Crystal record: BaSr4Mn5O15 (R-3m)

The starting structure is that of Ba4SrSn5O15 (R-3m), with Sn replaced by Mn, Sr replaced by Ba, and Ba replaced by Sr.

Method
VASP relaxed the atoms and the lattice in PBE+U, with PBE PAW potentials (O, Mn_pv, Sr_sv, Ba_sv_GW), a 520 eV cutoff, Gaussian smearing of 0.05 eV, U = 3.9 eV on Mn d and 5×5×5 k-points along the computed cell's own vectors. r2SCAN was run once at that geometry, with no U, from the same starting spins. The spins are collinear and spin–orbit coupling is left out, so no moment has an orbital part. An atom's moment is the part within a sphere round it, so the atoms' moments needn't add up to the cell's. In a test, such moments on V to Ni lay typically 0.2 to 0.4 μB from measured ordered moments. In a test, a search of spin orders like the one below ended with antiparallel spins for three in four known antiferromagnets, and with parallel ones for seven in eight ferromagnets.

Computing times, on virtual CPUs of a shared server
Method | k-points | Work | Runs | Total CPU time
PBE+U (VASP) | 5×5×5 | 1 cell of 25 atoms, relaxed | 5 | 8 h
r2SCAN (VASP) | 5×5×5 | 1 cell of 25 atoms, fixed geometry | 1 | 2 h
A total includes any relaxation, mostly from another method's geometry, and further runs for band edges, spin states, other properties or references, whose cells and meshes can differ.

In a metal, r2SCAN tends to overstate moments. The PBE+U formation energy is against the pure elements, each relaxed by the same method but with no U on Mn. It includes the fitted corrections of Wang et al. (2021) that the Materials Project uses: −0.687 eV for each O and −1.668 eV for each Mn. In a test on known compounds, such values lay typically 0.05 eV per atom from measured enthalpies, and over 0.18 in one case of ten. It doesn't show whether the crystal is stable against other compounds.

Structure
The crystal is trigonal (R-3m). Its 25-atom cell in POSCAR format:
BaSr4Mn5O15
1.0
-5.5219 0 0
2.761 -4.7821 0
2.761 1.594 11.2572
O Mn Sr Ba
15 5 4 1
Direct
0 0.5 0
0.6014 0.3007 0.4011
0.7994 0.8997 0.205
0.2006 0.1003 0.795
0.3986 0.6993 0.5989
0.3053 0.4057 0.205
0.8996 0.2003 0.5989
0.1004 0.7997 0.4011
0.5 0 0
0.6947 0.5943 0.795
0.3053 0.8997 0.205
0.8996 0.6993 0.5989
0.1004 0.3007 0.4011
0.5 0.5 0
0.6947 0.1003 0.795
0.4002 0.7001 0.1004
0 0.5 0.5
0.2005 0.1003 0.3008
0.5998 0.2999 0.8996
0.7995 0.8998 0.6992
0.1982 0.5991 0.7973
0.3997 0.1998 0.5995
0.6003 0.8002 0.4005
0.8018 0.4009 0.2027
0 0 0

Spin moments in μB, in the same order of atoms:
PBE+U: −0.06 −0.03 −0.05 −0.05 −0.03 −0.05 −0.03 −0.03 −0.06 −0.05 −0.05 −0.03 −0.03 −0.06 −0.05 3.33 3.19 3.24 3.33 3.24 0.01 0.01 0.01 0.01 0.00
r2SCAN: 0.04 0.05 0.04 0.04 0.05 0.04 0.05 0.05 0.04 0.04 0.04 0.05 0.05 0.04 0.04 2.92 2.86 2.88 2.92 2.88 0.00 0.00 0.00 0.00 0.00

Results
Property | Method and value
Net spin moment of the 25-atom cell | PBE+U gives 16.08 μB, r2SCAN gives 15.68 μB
Formation energy | PBE+U gives −2.433 eV/atom
Volume | PBE+U gives 11.89 Å³ per atom

In PBE+U the state given has parallel spins, and no gap or one of under 0.1 eV. Its spins started with sizes of 5 μB on Mn. The crystal was first relaxed from a start with parallel spins, and two other patterns of signs were then tried at that geometry. The first state is the one given. The nearest other had antiparallel spins that don't cancel, with a net moment of 3.12 μB for this cell, and lay 25 meV per atom of Mn above it. An order that wasn't tried may lie lower. The relaxation kept the symmetry of the atoms and their starting spins. Any distortions of under 0.02 Å were then averaged out.